Magnetic moments of HoV9Ge4 (I4/mcm)

The starting structure is that of CeFe9Si4 (I4/mcm), with Ce replaced by Ho, Fe replaced by V, and Si replaced by Ge.

Method
VASP relaxed the atoms and the lattice in PBE, with PBE PAW potentials (V_pv, Ge_d, Ho_3), a 520 eV cutoff, Gaussian smearing of 0.1 eV and 4×4×4 k-points along the computed cell's own vectors. The spins are collinear and spin–orbit coupling is left out, so no moment has an orbital part. An atom's moment is the part within a sphere round it, so the atoms' moments needn't add up to the cell's.

Computing times, on virtual CPUs of a shared server
Method | k-points | Work | Runs | Total CPU time
PBE (VASP) | 4×4×4 | 1 cell of 28 atoms, relaxed | 3 | 4.4 h
A total includes any relaxation, mostly from another method's geometry, and further runs for band edges, spin states, other properties or references, whose cells and meshes can differ.

The 4f electrons of Ho are frozen in the core, as in Ho³⁺, so no computed moment includes theirs. By Hund's rules the free ion has 10 μB, from spin and orbit together, and a crystal's field can lower that. The PBE formation energy is against the pure elements, each relaxed by the same method, and has no fitted corrections. In a test on known compounds, such values lay typically 0.05 eV per atom from measured enthalpies, and over 0.18 in one case of ten. It doesn't show whether the crystal is stable against other compounds.

Results
Net spin moment of the 28-atom cell, without the 4f electrons of Ho: PBE gives 0.00 μB
Formation energy: PBE gives −0.192 eV/atom
Volume: PBE gives 15.67 Å³ per atom

In PBE the state given has no atom with a moment of 0.1 μB or more, and no gap or one of under 0.1 eV. Its spins started with sizes of 2.5 μB on V. The crystal was relaxed from a start with parallel spins. No antiparallel start was tried, and one might keep its moments. The relaxation kept the symmetry of the atoms and their starting spins. Any distortions of under 0.02 Å were then averaged out.

Structure
The crystal is tetragonal (I4/mcm). Its 28-atom cell in fractional coordinates:
a, b, c = 8.646, 8.646, 8.646 Å; α, β, γ = 122.47°, 122.47°, 85.77°
V 0.0682 0.2053 0.2734
V 0.9318 0.7947 0.7266
V 0.5682 0.2947 0.8629
V 0.4318 0.7053 0.1371
V 0.7947 0.0682 0.8629
V 0.2053 0.9318 0.1371
V 0.7053 0.5682 0.2734
V 0.2947 0.4318 0.7266
V 0.4348 0.9348 0.7237
V 0.2112 0.7112 0.2763
V 0.9348 0.2112 0.5
V 0.7112 0.4348 0.5
V 0.5652 0.0652 0.2763
V 0.7888 0.2888 0.7237
V 0.0652 0.7888 0.5
V 0.2888 0.5652 0.5
V 0 0.5 0.5
V 0.5 0 0.5
Ge 0.052 0.552 0.8592
Ge 0.6928 0.1928 0.1408
Ge 0.552 0.6928 0.5
Ge 0.1928 0.052 0.5
Ge 0.948 0.448 0.1408
Ge 0.3072 0.8072 0.8592
Ge 0.448 0.3072 0.5
Ge 0.8072 0.948 0.5
Ho 0.75 0.75 0
Ho 0.25 0.25 0

Spin moments in μB, without the 4f electrons of Ho, in the same order of atoms:
PBE: 0.00 0.00 0.00 0.00 0.00 0.00 0.00 0.00 0.00 0.00 0.00 0.00 0.00 0.00 0.00 0.00 0.00 0.00 0.00 0.00 0.00 0.00 0.00 0.00 0.00 0.00 0.00 0.00